Relaxed structures: LiIr3

Films of LiIr3 with (100) faces were cut to different thicknesses. Each has the bulk's composition, and bare surfaces. The in-plane lattice was held at the bulk's, and all atoms relaxed.

LiIr3 (Imm2), relaxed in PBEsol (GPAW):
{"group": "Imm2", "cell": {"a": 2.665, "b": 8.681, "c": 4.656}, "sites": [["Ir", "2b", 0, 0.5, 0.0022], ["Ir", "4d", 0, 0.2404, 0.6923], ["Li", "2a", 0, 0, 0.0172]]}

The (100) surface of LiIr3 (Imm2), 4.0 Å film, relaxed in PBEsol (GPAW):
12
Lattice="8.6812 0 0 0 4.6556 0 0 0 15.6676" pbc="T T F"
Li 4.341 2.139 6.187
Ir 0 2.525 6.632
Ir 2.129 3.715 6.603
Ir 6.552 3.715 6.603
Li 0 0.162 7.834
Ir 2.304 1.366 7.834
Ir 6.377 1.366 7.834
Ir 4.341 4.522 7.834
Ir 0 2.525 9.036
Ir 2.129 3.715 9.065
Ir 6.552 3.715 9.065
Li 4.341 2.139 9.48

The (100) surface of LiIr3 (Imm2), 5.3 Å film, relaxed in PBEsol (GPAW):
16
Lattice="8.6812 0 0 0 4.6556 0 0 0 17.0014" pbc="T T F"
Li 4.341 2.293 6.176
Ir 0 2.457 6.596
Ir 2.071 3.734 6.72
Ir 6.61 3.734 6.72
Ir 2.196 1.352 7.697
Ir 6.485 1.352 7.697
Ir 4.341 4.598 7.836
Li 0 4.653 7.955
Li 4.341 2.325 9.047
Ir 0 2.27 9.166
Ir 2.144 3.679 9.304
Ir 6.537 3.679 9.304
Ir 2.269 1.406 10.281
Ir 6.412 1.406 10.281
Ir 4.341 0.129 10.406
Li 0 4.621 10.825

The (100) surface of LiIr3 (Imm2), 6.7 Å film, relaxed in PBEsol (GPAW):
20
Lattice="8.6812 0 0 0 4.6556 0 0 0 18.3353" pbc="T T F"
Li 4.341 2.267 6.248
Ir 0 2.446 6.609
Ir 2.088 3.737 6.655
Ir 6.593 3.737 6.655
Li 0 0.014 7.844
Ir 2.18 1.374 7.796
Ir 6.501 1.374 7.796
Ir 4.341 4.636 7.799
Li 4.341 2.239 9.168
Ir 0 2.292 9.168
Ir 2.237 3.709 9.168
Ir 6.444 3.709 9.168
Li 0 0.014 10.491
Ir 2.18 1.374 10.539
Ir 6.501 1.374 10.539
Ir 4.341 4.636 10.536
Ir 0 2.446 11.726
Ir 2.088 3.737 11.68
Ir 6.593 3.737 11.68
Li 4.341 2.267 12.087

The (100) surface of LiIr3 (Imm2), 8.0 Å film, relaxed in PBEsol (GPAW):
24
Lattice="8.6812 0 0 0 4.6556 0 0 0 19.6691" pbc="T T F"
Li 4.341 2.275 6.246
Ir 0 2.45 6.599
Ir 2.077 3.74 6.659
Ir 6.604 3.74 6.659
Ir 2.17 1.366 7.829
Ir 6.511 1.366 7.829
Ir 4.341 4.636 7.82
Li 0 0.012 7.886
Li 4.341 2.251 9.118
Ir 0 2.318 9.157
Ir 2.236 3.723 9.173
Ir 6.446 3.723 9.173
Ir 2.105 1.396 10.496
Ir 6.576 1.396 10.496
Ir 4.341 4.646 10.512
Li 0 4.579 10.551
Ir 0 2.308 11.849
Li 4.341 2.34 11.783
Ir 2.17 3.694 11.84
Ir 6.511 3.694 11.84
Ir 2.263 1.412 13.01
Ir 6.418 1.412 13.01
Ir 4.341 0.123 13.07
Li 0 4.602 13.423
